Relaxed structures: BiCuSeO

One point defect at a time was put into BiCuSeO: O vacancy; Bi vacancy. The perfect cell has 32 atoms. Its lattice was held, and the atoms relaxed.

A neutral O vacancy in BiCuSeO (P4/nmm), 32-atom cell, relaxed in LDA (VASP):
31
Lattice="0 7.7301 0 -7.7301 0 0 3.8651 -3.8651 8.8237" pbc="T T T"
O -5.791 5.764 0
O 0.014 7.698 0.036
Bi -5.811 3.677 1.158
Bi -1.953 3.871 1.243
Bi -5.798 -0.115 1.318
Bi -1.947 0.017 1.251
Se -3.912 1.946 2.914
Se -0.037 1.944 2.898
Se -3.889 5.792 2.857
Se 0.015 5.79 2.877
Cu -1.931 -1.88 4.38
Cu -3.869 -0.023 4.388
Cu 0.018 -0.019 4.407
Cu 1.878 1.93 4.434
Cu -1.963 1.962 4.407
Cu -3.882 3.88 4.407
Cu 0.022 3.868 4.426
Cu -5.783 5.782 4.407
Se -1.945 0.036 5.916
Se 1.939 -0.017 5.937
Se -1.947 3.911 5.9
Se 1.937 3.888 5.957
Bi 0.114 -1.933 7.496
Bi -0.018 1.946 7.563
Bi -3.872 1.951 7.571
Bi -3.678 -1.92 7.656
O -0.036 -3.83 8.819
O 1.965 -1.941 8.814
O 0.031 -0.015 8.778
O 3.793 0.071 8.819
O 1.898 1.966 8.819

A neutral Bi vacancy in BiCuSeO (P4/nmm), 32-atom cell, relaxed in LDA (VASP):
{"group": "I4mm", "cell": {"a": 7.73, "c": 17.647}, "sites": [["Bi", "2a", 0, 0, 0.1768], ["Bi", "4b", 0, 0.5, 0.1812], ["Bi", "8c", 0.2446, 0.2446, 0.8146], ["Cu", "8d", 0, 0.2482, 0.501], ["Cu", "8d", 0, 0.2487, 0.0023], ["O", "8d", 0, 0.2435, 0.2463], ["O", "8d", 0, 0.2705, 0.7542], ["Se", "2a", 0, 0, 0.4178], ["Se", "2a", 0, 0, 0.9166], ["Se", "4b", 0, 0.5, 0.4204], ["Se", "8c", 0.2478, 0.2478, 0.5833]]}
